Relaxed structures: Au2Cu3

Films of Au2Cu3 with (001) faces were cut to different thicknesses. Each has the bulk's composition, and bare surfaces. Indices refer to the conventional cell of the ordered crystal (C2/m). On the cubic axes of the simpler crystal in which Cu and Au aren't told apart, (001) is of the type {311}. The in-plane lattice was held at the bulk's, and all atoms relaxed.

The (001) surface of Au2Cu3 (C2/m), 5.6 Å film, relaxed in PBEsol (GPAW):
5
Lattice="2.7871 0 0 -1.3935 4.5206 0 0 0 17.3119" pbc="T T F"
Cu 0 3.144 6.685
Au 1.394 1.081 7.342
Cu 1.394 3.697 8.656
Au 0 1.792 9.97
Cu 0 4.249 10.627

The (001) surface of Au2Cu3 (C2/m), 11.1 Å film, relaxed in PBEsol (GPAW):
10
Lattice="2.7871 0 0 -1.3935 4.5206 0 0 0 22.8678" pbc="T T F"
Cu 0 3.162 6.741
Au 1.394 1.091 7.342
Cu 1.394 3.75 8.726
Au 0 1.737 9.855
Cu 0 4.2 10.839
Cu 1.394 2.369 12.029
Au 0 0.312 13.013
Cu 0 2.819 14.141
Au 1.394 0.957 15.526
Cu 1.394 3.407 16.127

The (001) surface of Au2Cu3 (C2/m), 16.7 Å film, relaxed in PBEsol (GPAW):
15
Lattice="2.7871 0 0 -1.3935 4.5206 0 0 0 28.4238" pbc="T T F"
Cu 0 3.154 6.751
Au 1.394 1.086 7.369
Cu 1.394 3.733 8.734
Au 0 1.724 9.884
Cu 0 4.186 10.839
Cu 1.394 2.389 12.06
Au 0 0.329 12.997
Cu 0 2.872 14.212
Au 1.394 0.895 15.427
Cu 1.394 3.356 16.364
Cu 0 1.559 17.584
Au 0 4.021 18.54
Cu 1.394 2.012 19.69
Au 0 0.138 21.055
Cu 0 2.59 21.672
